Relaxed structures: Mg4GeSiO8

One point defect at a time was put into Mg4GeSiO8: O vacancy (next to 1 Si); Mg vacancy. The perfect cell has 28 atoms. Its lattice was held, and the atoms relaxed.

A neutral O vacancy (next to 1 Si) in Mg4GeSiO8 (I-4), 28-atom cell, relaxed in PBEsol:
27
Lattice="0 0 6.5786 -7.0307 0 0 0 -7.0307 0" pbc="T T T"
Mg -5.746 -5.277 0.8
Mg -1.152 -1.74 0.761
O -4.923 -0.111 0.835
O -2.142 -0.017 0.792
O -4.985 -3.412 0.942
O -2.052 -3.493 0.961
Si -3.511 -0.112 1.759
O -7 -5.546 2.315
O -0.094 -1.496 2.399
O -3.563 -5.634 2.502
Mg -1.776 -4.724 2.487
Mg -5.285 -2.246 2.502
Ge -0.009 -7.007 3.29
O -5.645 -3.5 4.021
Mg -2.295 -1.745 3.985
Mg -4.7 -5.262 4.073
O -1.406 -3.558 4.058
O -1.494 -6.965 4.239
O -5.535 -0.043 4.21
Si -7.029 -3.524 4.922
O -3.485 -2.042 5.535
O -3.582 -5.012 5.685
Mg -1.763 -5.837 5.833
O -6.993 -4.904 5.833
O -0.009 -2.117 5.786
Mg -5.262 -1.198 5.791
Ge -3.512 -3.479 6.553

A neutral Mg vacancy in Mg4GeSiO8 (I-4), 28-atom cell, spin-polarized, relaxed in PBEsol:
27
Lattice="0 0 6.5786 -7.0307 0 0 0 -7.0307 0" pbc="T T T"
O -1.979 -3.682 0.63
O -2.145 -6.986 0.696
Mg -5.644 -5.296 0.831
Mg -1.297 -1.789 0.836
O -4.962 -0.199 0.763
O -4.994 -3.362 0.923
Si -3.528 -0.037 1.561
O -3.857 -5.635 2.314
O -0.22 -1.466 2.443
O -6.651 -5.463 2.535
Mg -5.316 -2.15 2.509
O -3.39 -1.416 2.455
Ge -0.062 -6.966 3.333
Mg -4.866 -5.275 4.005
Mg -2.23 -1.767 4.008
O -5.621 -3.355 4.103
O -5.525 -0.181 4.137
O -1.481 -6.968 4.355
O -1.399 -3.559 4.364
Si -6.942 -3.538 5.063
O -3.459 -2.018 5.547
O -3.744 -5.062 5.638
Mg -5.258 -1.236 5.727
Mg -1.759 -5.628 5.831
O -6.815 -4.986 5.824
O -6.989 -2.17 5.99
Ge -3.568 -3.516 6.464
